Relaxed structures: Hf3ZrC2N2

In Hf3ZrC2N2, one C atom in 8 (next to 5 Hf and 1 Zr) was replaced by B or P. All runs used one cell of 32 atoms, in which the atoms and the lattice relaxed.

Hf3ZrC2N2 (P4mm), relaxed in PBEsol (VASP):
{"group": "P4mm", "cell": {"a": 3.225, "c": 9.156}, "sites": [["C", "1a", 0, 0, 0.7488], ["C", "1b", 0.5, 0.5, 0.0043], ["Hf", "1a", 0, 0, 0.9978], ["Hf", "1b", 0.5, 0.5, 0.2458], ["Hf", "1b", 0.5, 0.5, 0.752], ["N", "1a", 0, 0, 0.2512], ["N", "1b", 0.5, 0.5, 0.4958], ["Zr", "1a", 0, 0, 0.5042]]}

B substituting for C (next to 5 Hf and 1 Zr) in Hf3ZrC2N2 (P4mm), 1 in 8, relaxed in PBEsol (VASP):
{"group": "I4mm", "cell": {"a": 6.464, "c": 18.359}, "sites": [["B", "2a", 0, 0, 0.1257], ["C", "2a", 0, 0, 0.6256], ["C", "4b", 0, 0.5, 0.1255], ["C", "8c", 0.2494, 0.2494, 0.4974], ["Hf", "2a", 0, 0, 0.5005], ["Hf", "2a", 0, 0, 0.9987], ["Hf", "4b", 0, 0.5, 0.0012], ["Hf", "8c", 0.2482, 0.2482, 0.6242], ["Hf", "8c", 0.2497, 0.2497, 0.3768], ["N", "2a", 0, 0, 0.3751], ["N", "2a", 0, 0, 0.8744], ["N", "4b", 0, 0.5, 0.3744], ["N", "8c", 0.2489, 0.2489, 0.7525], ["Zr", "2a", 0, 0, 0.2498], ["Zr", "2a", 0, 0, 0.7487], ["Zr", "4b", 0, 0.5, 0.2478]]}

P substituting for C (next to 5 Hf and 1 Zr) in Hf3ZrC2N2 (P4mm), 1 in 8, relaxed in PBEsol (VASP):
{"group": "I4mm", "cell": {"a": 6.512, "c": 18.45}, "sites": [["C", "2a", 0, 0, 0.6254], ["C", "4b", 0, 0.5, 0.1255], ["C", "8c", 0.2496, 0.2496, 0.4973], ["Hf", "2a", 0, 0, 0.4985], ["Hf", "2a", 0, 0, 0.9933], ["Hf", "4b", 0, 0.5, 0.0005], ["Hf", "8c", 0.2384, 0.2384, 0.6234], ["Hf", "8c", 0.2496, 0.2496, 0.3769], ["N", "2a", 0, 0, 0.3766], ["N", "2a", 0, 0, 0.8736], ["N", "4b", 0, 0.5, 0.3745], ["N", "8c", 0.2489, 0.2489, 0.753], ["P", "2a", 0, 0, 0.1256], ["Zr", "2a", 0, 0, 0.2572], ["Zr", "2a", 0, 0, 0.7499], ["Zr", "4b", 0, 0.5, 0.2482]]}
